Relaxed structures: Zr5CN4

Films of Zr5CN4 with (010) faces were cut to different thicknesses. Each has the bulk's composition, and bare surfaces. The in-plane lattice was held at the bulk's, and all atoms relaxed.

Zr5CN4 (Immm), relaxed in r2SCAN+D3(BJ)-ATM:
{"group": "Immm", "cell": {"a": 3.255, "b": 4.599, "c": 16.274}, "sites": [["C", "2a", 0, 0, 0], ["N", "4i", 0, 0, 0.2015], ["N", "4i", 0, 0, 0.399], ["Zr", "2d", 0, 0.5, 0], ["Zr", "4j", 0, 0.5, 0.1998], ["Zr", "4j", 0, 0.5, 0.4007]]}

The (010) surface of Zr5CN4 (Immm), 4.6 Å film, relaxed in r2SCAN:
20
Lattice="3.2623 0 0 0 16.3099 0 0 0 15.287" pbc="T T F"
C 1.631 8.155 6.435
N 1.631 4.839 6.491
Zr 0 6.522 6.517
Zr 0 9.788 6.517
N 1.631 11.471 6.491
Zr 0 0 6.626
N 1.631 1.622 6.558
Zr 0 3.245 6.606
Zr 0 13.064 6.606
N 1.631 14.688 6.558
Zr 1.631 4.909 8.681
N 0 6.533 8.729
Zr 1.631 8.155 8.661
N 0 9.777 8.729
Zr 1.631 11.4 8.681
Zr 1.631 1.633 8.77
N 0 3.316 8.796
N 0 12.994 8.796
Zr 1.631 14.677 8.77
C 0 0 8.852

The (010) surface of Zr5CN4 (Immm), 4.6 Å film, relaxed in PBEsol:
20
Lattice="3.238 0 0 0 16.1814 0 0 0 15.287" pbc="T T F"
C 1.619 8.091 6.442
N 1.619 4.807 6.479
Zr 0 6.462 6.533
Zr 0 9.719 6.533
N 1.619 11.375 6.479
Zr 0 0 6.633
N 1.619 1.608 6.551
Zr 0 3.222 6.62
Zr 0 12.96 6.62
N 1.619 14.573 6.551
Zr 1.619 4.869 8.667
N 0 6.482 8.736
Zr 1.619 8.091 8.654
N 0 9.699 8.736
Zr 1.619 11.313 8.667
C 0 0 8.845
Zr 1.619 1.629 8.754
N 0 3.284 8.808
N 0 12.897 8.808
Zr 1.619 14.553 8.754

The (010) surface of Zr5CN4 (Immm), 4.6 Å film, relaxed in r2SCAN+D3(BJ)-ATM:
20
Lattice="3.2554 0 0 0 16.2739 0 0 0 15.287" pbc="T T F"
C 1.628 8.137 6.427
N 1.628 4.827 6.494
Zr 0 6.509 6.516
Zr 0 9.764 6.516
N 1.628 11.447 6.494
Zr 0 0 6.627
N 1.628 1.62 6.553
Zr 0 3.235 6.605
Zr 0 13.039 6.605
N 1.628 14.654 6.553
Zr 1.628 4.902 8.682
N 0 6.517 8.734
Zr 1.628 8.137 8.66
N 0 9.757 8.734
Zr 1.628 11.372 8.682
Zr 1.628 1.628 8.771
N 0 3.31 8.793
N 0 12.964 8.793
Zr 1.628 14.646 8.771
C 0 0 8.86

The (010) surface of Zr5CN4 (Immm), 6.9 Å film, relaxed in r2SCAN:
30
Lattice="3.2623 0 0 0 16.3099 0 0 0 17.574" pbc="T T F"
N 1.631 1.638 6.426
N 1.631 4.825 6.441
C 1.631 8.155 6.423
N 1.631 11.485 6.441
N 1.631 14.672 6.426
Zr 0 0 6.592
Zr 0 3.253 6.626
Zr 0 6.527 6.593
Zr 0 9.783 6.593
Zr 0 13.057 6.626
C 0 0 8.787
Zr 1.631 1.609 8.787
N 0 3.281 8.787
Zr 1.631 4.904 8.787
N 0 6.529 8.787
Zr 1.631 8.155 8.787
N 0 9.781 8.787
Zr 1.631 11.406 8.787
N 0 13.029 8.787
Zr 1.631 14.701 8.787
Zr 0 3.253 10.948
Zr 0 13.057 10.948
Zr 0 0 10.982
Zr 0 6.527 10.981
Zr 0 9.783 10.981
N 1.631 1.638 11.148
N 1.631 4.825 11.133
N 1.631 11.485 11.133
N 1.631 14.672 11.148
C 1.631 8.155 11.151

The (010) surface of Zr5CN4 (Immm), 6.9 Å film, relaxed in PBEsol:
30
Lattice="3.238 0 0 0 16.1814 0 0 0 17.574" pbc="T T F"
N 1.619 1.621 6.442
C 1.619 8.091 6.445
N 1.619 14.56 6.442
N 1.619 4.795 6.455
N 1.619 11.387 6.455
Zr 0 0 6.603
Zr 0 3.224 6.64
Zr 0 6.467 6.61
Zr 0 9.714 6.61
Zr 0 12.957 6.64
C 0 0 8.787
Zr 1.619 1.603 8.787
N 0 3.253 8.787
Zr 1.619 4.862 8.787
N 0 6.477 8.787
Zr 1.619 8.091 8.787
N 0 9.704 8.787
Zr 1.619 11.319 8.787
N 0 12.928 8.787
Zr 1.619 14.579 8.787
Zr 0 3.224 10.934
Zr 0 12.957 10.934
Zr 0 0 10.971
Zr 0 6.467 10.964
Zr 0 9.714 10.964
N 1.619 1.621 11.132
N 1.619 4.795 11.119
C 1.619 8.091 11.129
N 1.619 11.387 11.119
N 1.619 14.56 11.132

The (010) surface of Zr5CN4 (Immm), 6.9 Å film, relaxed in r2SCAN+D3(BJ)-ATM:
30
Lattice="3.2554 0 0 0 16.2739 0 0 0 17.574" pbc="T T F"
N 1.628 1.634 6.427
N 1.628 4.815 6.442
C 1.628 8.137 6.425
N 1.628 11.459 6.442
N 1.628 14.64 6.427
Zr 0 0 6.594
Zr 0 3.245 6.627
Zr 0 6.511 6.595
Zr 0 9.763 6.595
Zr 0 13.029 6.627
C 0 0 8.787
Zr 1.628 1.607 8.787
N 0 3.274 8.787
Zr 1.628 4.893 8.787
N 0 6.515 8.787
Zr 1.628 8.137 8.787
N 0 9.759 8.787
Zr 1.628 11.381 8.787
N 0 13 8.787
Zr 1.628 14.667 8.787
Zr 0 3.245 10.947
Zr 0 13.029 10.947
Zr 0 0 10.98
Zr 0 6.511 10.979
Zr 0 9.763 10.979
N 1.628 1.634 11.147
N 1.628 4.815 11.132
C 1.628 8.137 11.149
N 1.628 11.459 11.132
N 1.628 14.64 11.147

The (010) surface of Zr5CN4 (Immm), 9.1 Å film, relaxed in r2SCAN:
40
Lattice="3.2623 0 0 0 16.3099 0 0 0 19.8609" pbc="T T F"
C 1.631 8.155 6.418
N 1.631 1.64 6.479
N 1.631 4.83 6.484
N 1.631 11.48 6.484
N 1.631 14.67 6.479
Zr 0 0 6.604
Zr 0 3.241 6.615
Zr 0 6.528 6.555
Zr 0 9.782 6.555
Zr 0 13.069 6.615
C 0 0 8.738
N 0 3.274 8.694
N 0 6.52 8.665
N 0 9.79 8.665
N 0 13.036 8.694
Zr 1.631 4.895 8.843
Zr 1.631 8.155 8.799
Zr 1.631 11.415 8.843
Zr 1.631 1.619 8.862
Zr 1.631 14.691 8.862
Zr 0 3.26 11.017
Zr 0 6.536 10.999
Zr 0 9.774 10.999
Zr 0 13.05 11.017
Zr 0 0 11.062
C 1.631 8.155 11.122
N 1.631 1.635 11.196
N 1.631 4.881 11.166
N 1.631 11.429 11.166
N 1.631 14.675 11.196
Zr 1.631 4.914 13.246
Zr 1.631 11.396 13.246
Zr 1.631 1.627 13.306
Zr 1.631 8.155 13.257
Zr 1.631 14.683 13.306
C 0 0 13.443
N 0 3.325 13.377
N 0 6.515 13.382
N 0 9.795 13.382
N 0 12.985 13.377

The (010) surface of Zr5CN4 (Immm), 9.1 Å film, relaxed in PBEsol:
40
Lattice="3.238 0 0 0 16.1814 0 0 0 19.8609" pbc="T T F"
C 1.619 8.091 6.445
N 1.619 1.623 6.501
N 1.619 4.798 6.503
N 1.619 11.383 6.503
N 1.619 14.558 6.501
Zr 0 0 6.627
Zr 0 3.213 6.644
Zr 0 6.467 6.583
Zr 0 9.714 6.583
Zr 0 12.968 6.644
N 0 3.247 8.725
N 0 6.471 8.69
N 0 9.711 8.69
N 0 12.935 8.725
C 0 0 8.759
Zr 1.619 4.858 8.842
Zr 1.619 8.091 8.8
Zr 1.619 11.324 8.842
Zr 1.619 1.61 8.864
Zr 1.619 14.571 8.864
Zr 0 3.233 11.019
Zr 0 6.48 10.997
Zr 0 9.701 10.997
Zr 0 12.949 11.019
Zr 0 0 11.061
N 1.619 4.844 11.136
C 1.619 8.091 11.102
N 1.619 11.338 11.136
N 1.619 1.62 11.171
N 1.619 14.562 11.171
Zr 1.619 4.877 13.217
Zr 1.619 8.091 13.234
Zr 1.619 11.304 13.217
Zr 1.619 1.623 13.278
Zr 1.619 14.558 13.278
C 0 0 13.416
N 0 3.293 13.358
N 0 6.468 13.36
N 0 9.714 13.36
N 0 12.889 13.358

The (010) surface of Zr5CN4 (Immm), 9.1 Å film, relaxed in r2SCAN+D3(BJ)-ATM:
40
Lattice="3.2554 0 0 0 16.2739 0 0 0 19.8609" pbc="T T F"
C 1.628 8.137 6.421
N 1.628 1.636 6.481
N 1.628 4.82 6.486
N 1.628 11.454 6.486
N 1.628 14.638 6.481
Zr 0 0 6.609
Zr 0 3.234 6.618
Zr 0 6.513 6.559
Zr 0 9.761 6.559
Zr 0 13.04 6.618
C 0 0 8.741
N 0 3.267 8.698
N 0 6.506 8.669
N 0 9.768 8.669
N 0 13.007 8.698
Zr 1.628 4.884 8.846
Zr 1.628 8.137 8.802
Zr 1.628 11.389 8.846
Zr 1.628 1.616 8.864
Zr 1.628 14.658 8.864
Zr 0 3.252 11.015
Zr 0 6.521 10.997
Zr 0 9.753 10.997
Zr 0 13.021 11.015
Zr 0 0 11.059
C 1.628 8.137 11.12
N 1.628 1.631 11.192
N 1.628 4.87 11.163
N 1.628 11.404 11.163
N 1.628 14.643 11.192
Zr 1.628 4.903 13.243
Zr 1.628 11.371 13.243
Zr 1.628 1.624 13.302
Zr 1.628 8.137 13.252
Zr 1.628 14.65 13.302
C 0 0 13.44
N 0 3.317 13.375
N 0 6.501 13.38
N 0 9.773 13.38
N 0 12.957 13.375
